Relaxed structures: SnPtSe4

A uniaxial stress strained a sheet of SnPtSe4 in its plane, at right angles to a shortest lattice vector. Positive strain is tensile. The atoms and the rest of the lattice relaxed, so that the only stress is the imposed one.

A sheet of SnPtSe4, -1.2% uniaxial strain in its plane, at right angles to a shortest lattice vector, relaxed in PBE (VASP):
6
Lattice="6.5103 0 0 0 3.824 0 0 0 15.9873" pbc="T T F"
Se 4.48 0 6.474
Se 0.934 1.912 6.605
Pt 0 0 7.994
Sn 3.255 1.912 7.994
Se 5.576 1.912 9.382
Se 2.03 0 9.513

A sheet of SnPtSe4, +1.2% uniaxial strain in its plane, at right angles to a shortest lattice vector, relaxed in PBE (VASP):
6
Lattice="6.6685 0 0 0 3.8056 0 0 0 15.9873" pbc="T T F"
Se 4.612 0 6.495
Se 0.97 1.903 6.614
Pt 0 0 7.994
Sn 3.334 1.903 7.994
Se 5.699 1.903 9.373
Se 2.056 0 9.492

A sheet of SnPtSe4, +2.4% uniaxial strain in its plane, at right angles to a shortest lattice vector, relaxed in PBE (VASP):
6
Lattice="6.7475 0 0 0 3.7973 0 0 0 15.9873" pbc="T T F"
Se 4.678 0 6.506
Se 0.986 1.899 6.618
Pt 0 0 7.994
Sn 3.374 1.899 7.994
Se 5.762 1.899 9.37
Se 2.07 0 9.481

A sheet of SnPtSe4, +2.4% uniaxial strain in its plane, at right angles to a shortest lattice vector, other dimensions held, relaxed in PBE (VASP):
6
Lattice="6.7475 0 0 0 3.8138 0 0 0 15.9873" pbc="T T F"
Se 4.676 0 6.509
Se 0.982 1.907 6.622
Pt 0 0 7.994
Sn 3.374 1.907 7.994
Se 5.765 1.907 9.365
Se 2.072 0 9.479
